Relaxed structures: BaFe2P2Br2

In BaFe2P2Br2, every Br atom was replaced by Cl or I. Each began in the structure of BaFe2P2Br2, and the atoms and the lattice relaxed within its symmetry.

BaFe2P2I2 (C2/m), held on the lattice of BaFe2P2Br2, spin-polarized, relaxed in PBEsol (GPAW):
{"group": "C2/m", "cell": {"a": 10.321, "b": 5.169, "c": 7.473, "beta": 130.18}, "sites": [["Ba", "2a", 0, 0, 0], ["Fe", "4h", 0, 0.2414, 0.5], ["I", "4i", 0.1127, 0.5, 0.8544], ["P", "4i", 0.2005, 0, 0.5954]]}
